Relaxed structures: WMo3S8

A uniaxial stress strained WMo3S8 along [100]. Positive strain is tensile. Indices refer to the conventional cell of the ordered crystal (Imm2). On the hexagonal axes of the simpler crystal in which Mo and W aren't told apart, [100] is of the type <11-20>. The atoms and the rest of the lattice relaxed, so that the only stress is the imposed one.

WMo3S8 (Imm2), -1.5% uniaxial strain along [100], relaxed in PBE+D3(BJ) (VASP):
{"group": "Imm2", "cell": {"a": 3.103, "b": 24.212, "c": 5.474}, "sites": [["Mo", "2b", 0, 0.5, 0.668], ["Mo", "4d", 0, 0.25, 0.3329], ["S", "4d", 0, 0.0651, 0.3347], ["S", "4d", 0, 0.1851, 0.6651], ["S", "4d", 0, 0.3149, 0.6652], ["S", "4d", 0, 0.4349, 0.335], ["W", "2a", 0, 0, 0.666]]}

WMo3S8 (Imm2), -0.75% uniaxial strain along [100], relaxed in PBE+D3(BJ) (VASP):
{"group": "Imm2", "cell": {"a": 3.126, "b": 24.189, "c": 5.465}, "sites": [["Mo", "2b", 0, 0.5, 0.6678], ["Mo", "4d", 0, 0.25, 0.3331], ["S", "4d", 0, 0.0651, 0.3341], ["S", "4d", 0, 0.1852, 0.6658], ["S", "4d", 0, 0.3148, 0.6659], ["S", "4d", 0, 0.435, 0.3342], ["W", "2a", 0, 0, 0.6659]]}

WMo3S8 (Imm2), +0.75% uniaxial strain along [100], relaxed in PBE+D3(BJ) (VASP):
{"group": "Imm2", "cell": {"a": 3.173, "b": 24.141, "c": 5.447}, "sites": [["Mo", "2b", 0, 0.5, 0.6674], ["Mo", "4d", 0, 0.25, 0.3335], ["S", "4d", 0, 0.0649, 0.3326], ["S", "4d", 0, 0.1853, 0.6673], ["S", "4d", 0, 0.3147, 0.6674], ["S", "4d", 0, 0.4351, 0.3327], ["W", "2a", 0, 0, 0.6656]]}
